Tetragonal Sc2TiMnSi2 from first principles

The starting structure is a calculated one from the Open Quantum Materials Database.

PBEsol: plane-wave DFT (our DFT code), gave the structure
PET-OMat-S: machine-learned potential, relaxed for itself

Computing times, on virtual CPUs of a shared AMD EPYC server
Method | k-points | One run
PBEsol (our DFT code) | 9×9×5 | 66 s on 1 CPU
MS0 (VASP) | 9×9×5 | not given
r2SCAN (VASP) | 9×9×5 | not given
PET-OMat-S | n/a | under 1 s on 1 CPU
PBEsol+DMFT (w2dynamics) | 10×10×6 | not given
One run is the wall time to compute the 6-atom cell from scratch, at fixed geometry with those k-points, plus any analysis of its bands, orbitals and charges, which differs between methods. DMFT's k-points and times are for primitive cells, which can have fewer atoms, and one run covers its bands and all the iterations of its loop.

The formation energy's elemental references include antiferromagnetic fcc Mn. The density of states is a broadened average over interpolated bands, and can be 20% or more from the value at the Fermi level itself. Bulk Sc2TiMnSi2 was computed with parallel spins. At its relaxed geometry under PBEsol, one antiparallel start ends within 15 meV per magnetic atom, so the true order is left open.

The crystal is tetragonal (P-4m2). Its primitive cell in extended XYZ format, in Å:
6
Lattice="3.7232 0 0 0 3.7232 0 0 0 7.0232" pbc="T T T"
Si 0 1.862 5.297
Si 1.862 0 1.726
Sc 0 1.862 2.454
Sc 1.862 0 4.569
Ti 0 0 0
Mn 1.862 1.862 0

Property | Method and value
Formation energy (eV/atom) | PBEsol gives −0.708, PET-OMat-S gives −0.685
Spin moment per atom (μB) | PBEsol gives 0.10
Volume per atom (Å³) | PBEsol gives 16.23, PET-OMat-S gives 16.80
Bulk modulus (GPa) | PET-OMat-S gives 102
Density of states at E_F (states/eV per atom) | PBEsol gives 0.94
Highest phonon at Γ (cm⁻¹) | PBEsol gives 382, PET-OMat-S gives 368

It has no band gap in PBEsol, and the states at the Fermi level are mainly Sc d and Mn d. The hybrid HSE06 in our DFT code has no result, as its electronic state failed the program's own checks. Dynamical mean-field theory (PBEsol+DMFT in w2dynamics; U = 6 eV and J = 0.76 eV on Mn d; U = 3.7 eV and J = 0.57 eV on Ti d) describes the paramagnet at 600 K. Such results depend on U and J. The paramagnet is a Fermi liquid. It has a mass enhancement of 1.4 and unscreened d moments of up to 0.9 μB.

At 0 K, PBEsol finds almost no stiffness against one strain.